Orthorhombic Ti3Pd4Si4 from first principles

Ti3Pd4Si4 was derived from Zr3Pd4Si4 (Immm) by replacing Zr by Ti.

We optimised the atoms and lattice with plane-wave r2SCAN in our DFT code, keeping the symmetry. For comparison we relaxed it with the hybrid HSE06 (our DFT code) and PBEsol (our DFT code).

Computing times, on virtual CPUs of a shared AMD EPYC server
Method | k-points | One run
r2SCAN (our DFT code) | 8×8×8 | 2.1 min on 1 CPU
r2SCAN (VASP) | 8×8×8 | not given
PBEsol (our DFT code) | 8×8×8 | 71 s on 1 CPU
OFR2 (VASP) | 8×8×8 | not given
r2SCAN+rVV10 (our DFT code) | 8×8×8 | 85 s on 1 CPU
HSE12 (our DFT code) | 8×8×8 | 71 s on 16 CPUs
HSE06 (our DFT code) | 8×8×8 | 55 s on 16 CPUs
One run is the wall time to compute the 11-atom cell from scratch, at fixed geometry with those k-points, plus any analysis of its bands, orbitals and charges, which differs between methods.

HSE06 tends to make a metal's bands too wide and its moments too large, so a GGA is often nearer to measurement. The density of states is a broadened average over interpolated bands, and can be 20% or more from the value at the Fermi level itself.

The crystal is orthorhombic (Immm). Its primitive cell in JSON:
{"lattice_angstrom": [[-3.8541, 0.0, 0.0], [0.0, 6.7517, 0.0], [1.9271, -3.3759, -6.3292]], "species": ["Si", "Si", "Si", "Si", "Ti", "Ti", "Ti", "Pd", "Pd", "Pd", "Pd"], "fractional": [[0.5, 0.6805, 0.0], [0.5, 0.3195, 0.0], [0.7852, 0.7852, 0.5704], [0.2148, 0.2148, 0.4296], [0.0, 0.0, 0.0], [0.1171, 0.6171, 0.2341], [0.8829, 0.3829, 0.7659], [0.6731, 0.969, 0.3462], [0.3269, 0.031, 0.6538], [0.6731, 0.3772, 0.3462], [0.3269, 0.6228, 0.6538]]}

Formation energy (eV/atom): r2SCAN gives −0.740, HSE06 gives −0.834, PBEsol gives −0.791
Volume per atom (Å³): r2SCAN gives 14.97, HSE06 gives 14.84, PBEsol gives 14.74
Density of states within 0.4 eV of E_F (states/eV per atom): r2SCAN gives 0.52, HSE06 gives 0.30, PBEsol gives 0.59

It has no band gap in r2SCAN, and the states at the Fermi level are mainly Ti d. It has none in HSE12 or HSE06 either.

At 0 K, the machine-learned potential MACE-MPA-0 finds no imaginary vibration in a supercell of 44 atoms.